Relaxed structures: CaZnSn

In CaZnSn, a fraction x of the Ca atoms was replaced by Ba. Every composition used one cell of 12 atoms with 4 of these sites, and the atoms and the lattice relaxed.

CaZnSn (Cmc21), relaxed in PBEsol (VASP):
{"group": "Cmc2_1", "cell": {"a": 4.623, "b": 7.998, "c": 7.421}, "sites": [["Ca", "4a", 0, 0, 0.9979], ["Sn", "4a", 0, 0.3333, 0.7179], ["Zn", "4a", 0, 0.3334, 0.309]]}

BaCaZn2Sn2 (Cm), relaxed in PBEsol (VASP):
{"group": "Cm", "cell": {"a": 8.072, "b": 4.672, "c": 8.375, "beta": 90.07}, "sites": [["Ba", "2a", 0.5, 0.5, 0.0083], ["Ca", "2a", 0, 0, 0.5082], ["Sn", "2a", 0.1665, 0.5, 0.2849], ["Sn", "2a", 0.3335, 0, 0.7312], ["Zn", "2a", 0.1669, 0.5, 0.6917], ["Zn", "2a", 0.3331, 0, 0.3255]]}

BaZnSn (Cmc21), relaxed in PBEsol (VASP):
{"group": "Cmc2_1", "cell": {"a": 4.644, "b": 8.057, "c": 9.753}, "sites": [["Ba", "4a", 0, 0.5, 0.4917], ["Sn", "4a", 0, 0.1665, 0.2416], ["Zn", "4a", 0, 0.1662, 0.7419]]}
